Relaxed structures: LaCuPb

In LaCuPb, every Cu atom was replaced by Ti or Ga. Each began in the structure of LaCuPb, and the atoms and the lattice relaxed within its symmetry.

LaCuPb (P63/mmc), unstable to distortion according to a learned potential, relaxed in PBEsol (Quantum ESPRESSO):
{"group": "P6_3/mmc", "cell": {"a": 4.622, "c": 8.032}, "sites": [["Cu", "2c", "1/3", "2/3", 0.25], ["La", "2a", 0, 0, 0], ["Pb", "2d", "1/3", "2/3", 0.75]]}

LaCuPb (P63/mmc), unstable to distortion according to a learned potential, relaxed in PBE (CP2K):
{"group": "P6_3/mmc", "cell": {"a": 4.714, "c": 8.25}, "sites": [["Cu", "2c", "1/3", "2/3", 0.25], ["La", "2a", 0, 0, 0], ["Pb", "2d", "1/3", "2/3", 0.75]]}

LaTiPb (P63/mmc), relaxed in PBE (CP2K):
{"group": "P6_3/mmc", "cell": {"a": 5.175, "c": 6.805}, "sites": [["La", "2a", 0, 0, 0], ["Pb", "2d", "1/3", "2/3", 0.75], ["Ti", "2c", "1/3", "2/3", 0.25]]}

LaGaPb (P63/mmc), unstable to distortion according to a learned potential, relaxed in PBE (CP2K):
{"group": "P6_3/mmc", "cell": {"a": 4.755, "c": 8.73}, "sites": [["Ga", "2c", "1/3", "2/3", 0.25], ["La", "2a", 0, 0, 0], ["Pb", "2d", "1/3", "2/3", 0.75]]}

LaGaPb (P63/mmc), held on the lattice of LaCuPb, relaxed in PBEsol (Quantum ESPRESSO):
{"group": "P6_3/mmc", "cell": {"a": 4.616, "c": 8.035}, "sites": [["Ga", "2c", "1/3", "2/3", 0.25], ["La", "2a", 0, 0, 0], ["Pb", "2d", "1/3", "2/3", 0.75]]}

LaGaPb (P63/mmc), held on the lattice of LaCuPb, relaxed in PBE (CP2K):
{"group": "P6_3/mmc", "cell": {"a": 4.714, "c": 8.251}, "sites": [["Ga", "2c", "1/3", "2/3", 0.25], ["La", "2a", 0, 0, 0], ["Pb", "2d", "1/3", "2/3", 0.75]]}
